Computed properties of HfTi2IrSi4 (Pm)

The starting structure is that of TiSi (Pnma), with 1/4 of the Ti replaced by Hf and 1/4 of the Ti replaced by Ir in one ordered arrangement.

Structure relaxed by PBEsol in the program VASP. Relaxed separately: the machine-learned potential MACE-MPA-0.

Computing times, on virtual CPUs of a shared server
Method | k-points | One run
PBEsol (VASP) | 7×9×6 | 5.1 min on 1 CPU
LAK (VASP) | 7×9×6 | 3.3 min on 4 CPUs
MACE-MPA-0 | n/a | under 1 s on 1 CPU
One run is the wall time to compute the 8-atom cell from scratch, at fixed geometry with those k-points, plus any analysis of its bands, orbitals and charges, which differs between methods.

The density of states is a broadened average over interpolated bands, and can be 20% or more from the value at the Fermi level itself.

The crystal is monoclinic (Pm). Its primitive cell in POSCAR format:
HfTi2IrSi4
1.0
4.9771 0 0.001
0 3.7793 0
-0.1576 0 6.2763
Si Ti Hf Ir
4 2 1 1
Direct
0.8631 0.5 0.5634
0.1542 0 0.4761
0.3483 0 0.9359
0.6377 0.5 0.0299
0.8562 0 0.8256
0.1195 0.5 0.1816
0.6386 0 0.3218
0.3824 0.5 0.6656

Property | Method and value
Formation energy (eV/atom) | PBEsol gives −0.699, MACE-MPA-0 gives −0.605
Volume per atom (Å³) | PBEsol gives 14.76, MACE-MPA-0 gives 14.96
Bulk modulus (GPa) | MACE-MPA-0 gives 134
Density of states at E_F (states/eV per atom) | PBEsol gives 0.49

It has no band gap in PBEsol.

At 0 K, MACE-MPA-0 finds a vibration that is very soft or unstable.